Orthorhombic Er3NiAl6 from first principles

The starting structure is that of Ce3RuSn6 (Cmcm), with Ce replaced by Er, Ru replaced by Ni, and Sn replaced by Al.

Method
VASP relaxed the atoms and the lattice in PBE, with PBE PAW potentials (Al, Ni_pv, Er_3), a 520 eV cutoff, Gaussian smearing of 0.1 eV and 6×6×2 k-points along the computed cell's own vectors. The spins are collinear and spin–orbit coupling is left out, so no moment has an orbital part. An atom's moment is the part within a sphere round it, so the atoms' moments needn't add up to the cell's.

Computing times, on virtual CPUs of a shared server
Method | k-points | Work | Runs | Total CPU time
PBE (VASP) | 6×6×2 | 1 cell of 20 atoms, relaxed | 6 | 6.4 h
A total includes any relaxation, mostly from another method's geometry, and further runs for band edges, spin states, other properties or references, whose cells and meshes can differ.

A machine-learned potential finds that the relaxed structure, once disturbed, distorts and gains about 9 meV per atom or more. The 4f electrons of Er are frozen in the core, as in Er³⁺, so no computed moment includes theirs. By Hund's rules the free ion has 9 μB, from spin and orbit together, and a crystal's field can lower that. The PBE formation energy is against the pure elements, each relaxed by the same method, and has no fitted corrections. In a test on known compounds, such values lay typically 0.05 eV per atom from measured enthalpies, and over 0.18 in one case of ten. It doesn't show whether the crystal is stable against other compounds.

Structure
The crystal is orthorhombic, Cmcm (No. 63), with a = 4.434 Å, b = 14.850 Å, c = 12.146 Å. These and the sites are of the conventional cell, and the computed one has 20 atoms.

Element | Site | Position | Spin moment in PBE, without the 4f electrons of Er (μB)
Al | 8f | 0, 0.0774, 0.5722 | 0.00
Al | 4c | 0, 0.0279, 1/4 | 0.00
Al | 8f | 0, 0.2360, 0.0618 | 0.00
Al | 4c | 0, 0.2444, 3/4 | 0.00
Ni | 4c | 0, 0.1900, 1/4 | 0.00
Er | 4c | 0, 0.3884, 1/4 | 0.00
Er | 8f | 0, 0.5886, 0.1004 | 0.00

Results
Property | Method and value
Net spin moment of the 20-atom cell, without the 4f electrons of Er | PBE gives 0.00 μB
Formation energy | PBE gives −0.417 eV/atom
Volume | PBE gives 19.99 Å³ per atom

In PBE the state given has no atom with a moment of 0.1 μB or more, and no gap or one of under 0.1 eV. Its spins started with sizes of 1.5 μB on Ni. The crystal was first relaxed from a start with parallel spins, and one other pattern of signs was then tried at that geometry. That ended with much the same moments as the first. An order that wasn't tried may lie lower. The relaxation kept the symmetry of the atoms and their starting spins. Any distortions of under 0.02 Å were then averaged out.